Relaxed structures: Zr5TiN6

In Zr5TiN6, every Ti atom was replaced by V or Mo. Each began in the structure of Zr5TiN6, and the atoms and the lattice relaxed within its symmetry.

Zr5TiN6 (P-3m1), relaxed in rMS-RPBEl (VASP):
{"group": "P-3m1", "cell": {"a": 3.213, "c": 15.707}, "sites": [["N", "2c", 0, 0, 0.2443], ["N", "2d", "1/3", "2/3", 0.4148], ["N", "2d", "1/3", "2/3", 0.9249], ["Ti", "1a", 0, 0, 0], ["Zr", "1b", 0, 0, 0.5], ["Zr", "2d", "1/3", "2/3", 0.1592], ["Zr", "2d", "1/3", "2/3", 0.6701]]}

Zr5TiN6 (P-3m1), relaxed in LDA (SIESTA):
{"group": "P-3m1", "cell": {"a": 3.169, "c": 15.503}, "sites": [["N", "2c", 0, 0, 0.2439], ["N", "2d", "1/3", "2/3", 0.4146], ["N", "2d", "1/3", "2/3", 0.9258], ["Ti", "1a", 0, 0, 0], ["Zr", "1b", 0, 0, 0.5], ["Zr", "2d", "1/3", "2/3", 0.1585], ["Zr", "2d", "1/3", "2/3", 0.6705]]}

Zr5VN6 (P-3m1), not the ground state, relaxed in PBEsol (our DFT code) (doubtful):
{"group": "P-3m1", "cell": {"a": 3.177, "c": 15.423}, "sites": [["N", "2c", 0, 0, 0.2401], ["N", "2d", "1/3", "2/3", 0.414], ["N", "2d", "1/3", "2/3", 0.9285], ["V", "1a", 0, 0, 0], ["Zr", "1b", 0, 0, 0.5], ["Zr", "2d", "1/3", "2/3", 0.1542], ["Zr", "2d", "1/3", "2/3", 0.6722]]}

Zr5VN6 (P-3m1), not the ground state, relaxed in rMS-RPBEl (VASP) (doubtful):
{"group": "P-3m1", "cell": {"a": 3.209, "c": 15.543}, "sites": [["N", "2c", 0, 0, 0.2402], ["N", "2d", "1/3", "2/3", 0.4141], ["N", "2d", "1/3", "2/3", 0.9273], ["V", "1a", 0, 0, 0], ["Zr", "1b", 0, 0, 0.5], ["Zr", "2d", "1/3", "2/3", 0.1539], ["Zr", "2d", "1/3", "2/3", 0.672]]}

Zr5VN6 (P-3m1), not the ground state, relaxed in r2SCAN+rVV10 (our DFT code) (doubtful):
{"group": "P-3m1", "cell": {"a": 3.197, "c": 15.49}, "sites": [["N", "2c", 0, 0, 0.24], ["N", "2d", "1/3", "2/3", 0.4141], ["N", "2d", "1/3", "2/3", 0.9274], ["V", "1a", 0, 0, 0], ["Zr", "1b", 0, 0, 0.5], ["Zr", "2d", "1/3", "2/3", 0.1537], ["Zr", "2d", "1/3", "2/3", 0.6721]]}

Zr5VN6 (P-3m1), not the ground state, relaxed in LDA (SIESTA) (doubtful):
{"group": "P-3m1", "cell": {"a": 3.162, "c": 15.363}, "sites": [["N", "2c", 0, 0, 0.24], ["N", "2d", "1/3", "2/3", 0.4139], ["N", "2d", "1/3", "2/3", 0.9289], ["V", "1a", 0, 0, 0], ["Zr", "1b", 0, 0, 0.5], ["Zr", "2d", "1/3", "2/3", 0.1541], ["Zr", "2d", "1/3", "2/3", 0.6722]]}

Zr5MoN6 (P-3m1), relaxed in PBEsol (our DFT code):
{"group": "P-3m1", "cell": {"a": 3.202, "c": 15.461}, "sites": [["Mo", "1a", 0, 0, 0], ["N", "2c", 0, 0, 0.2422], ["N", "2d", "1/3", "2/3", 0.415], ["N", "2d", "1/3", "2/3", 0.9236], ["Zr", "1b", 0, 0, 0.5], ["Zr", "2d", "1/3", "2/3", 0.158], ["Zr", "2d", "1/3", "2/3", 0.6704]]}

Zr5MoN6 (P-3m1), relaxed in rMS-RPBEl (VASP):
{"group": "P-3m1", "cell": {"a": 3.234, "c": 15.569}, "sites": [["Mo", "1a", 0, 0, 0], ["N", "2c", 0, 0, 0.2418], ["N", "2d", "1/3", "2/3", 0.4149], ["N", "2d", "1/3", "2/3", 0.9226], ["Zr", "1b", 0, 0, 0.5], ["Zr", "2d", "1/3", "2/3", 0.1572], ["Zr", "2d", "1/3", "2/3", 0.6703]]}

Zr5MoN6 (P-3m1), relaxed in r2SCAN+rVV10 (our DFT code):
{"group": "P-3m1", "cell": {"a": 3.224, "c": 15.522}, "sites": [["Mo", "1a", 0, 0, 0], ["N", "2c", 0, 0, 0.2419], ["N", "2d", "1/3", "2/3", 0.4149], ["N", "2d", "1/3", "2/3", 0.9224], ["Zr", "1b", 0, 0, 0.5], ["Zr", "2d", "1/3", "2/3", 0.1572], ["Zr", "2d", "1/3", "2/3", 0.6703]]}

Zr5MoN6 (P-3m1), relaxed in LDA (SIESTA):
{"group": "P-3m1", "cell": {"a": 3.189, "c": 15.407}, "sites": [["Mo", "1a", 0, 0, 0], ["N", "2c", 0, 0, 0.2423], ["N", "2d", "1/3", "2/3", 0.415], ["N", "2d", "1/3", "2/3", 0.9237], ["Zr", "1b", 0, 0, 0.5], ["Zr", "2d", "1/3", "2/3", 0.1584], ["Zr", "2d", "1/3", "2/3", 0.6703]]}
